Crystal record: Sc4GeBiTe2 (P2/m)

The starting structure is a calculated one from the Alexandria database (agm004853729).

Method
We optimised the atoms and lattice with plane-wave r2SCAN, keeping the symmetry. For comparison we relaxed it with the hybrid HSE06 and PBEsol.

Computing times, on virtual CPUs of a shared AMD EPYC server
Method | k-points | One run
r2SCAN | 6×10×6 | 2.6 min on 1 CPU
PBEsol | 6×10×6 | 83 s on 1 CPU
r2SCAN+SOC | 6×10×6 | 74 s on 6 CPUs
HSE06 | 5×8×5 | 55 s on 6 CPUs
One run is the wall time to compute the 8-atom cell from scratch, at fixed geometry with those k-points, plus any analysis of its bands, orbitals and charges, which differs between methods.

HSE06 tends to make a metal's bands too wide and its moments too large, so a GGA is often nearer to measurement. The density of states is a broadened average over interpolated bands, and can be 20% or more from the value at the Fermi level itself.

Structure
The crystal is monoclinic (P2/m). Its primitive cell in JSON:
{"lattice_angstrom": [[7.1679, 0.0, -0.0004], [0.0, 4.1064, 0.0], [-2.3626, 0.0, 6.7709]], "species": ["Sc", "Sc", "Sc", "Sc", "Ge", "Te", "Te", "Bi"], "fractional": [[0.2316, 0.0, 0.7644], [0.7684, 0.0, 0.2356], [0.223, 0.5, 0.2246], [0.777, 0.5, 0.7754], [0.0, 0.0, 0.0], [0.5, 0.5, 0.0], [0.5, 0.0, 0.5], [0.0, 0.5, 0.5]]}

Stability
At 0 K, PBEsol finds no imaginary vibration at the zone centre.

Properties
Property | Method and value
Formation energy (eV/atom) | r2SCAN gives −1.154, HSE06 gives −1.141, PBEsol gives −1.024
Volume per atom (Å³) | r2SCAN gives 24.91, HSE06 gives 24.68, PBEsol gives 23.94
Bulk modulus (GPa) | r2SCAN gives 68, HSE06 gives 70, PBEsol gives 70
Density of states within 0.4 eV of E_F (states/eV per atom) | r2SCAN gives 0.37, HSE06 gives 0.30, PBEsol gives 0.37
Shear modulus (GPa) | r2SCAN gives 43, HSE06 gives 43, PBEsol gives 41
Debye temperature from elasticity (K) | r2SCAN gives 302, HSE06 gives 303, PBEsol gives 294

It has no band gap in r2SCAN, and the states at the Fermi level are mainly Sc d. It has none in HSE06 either.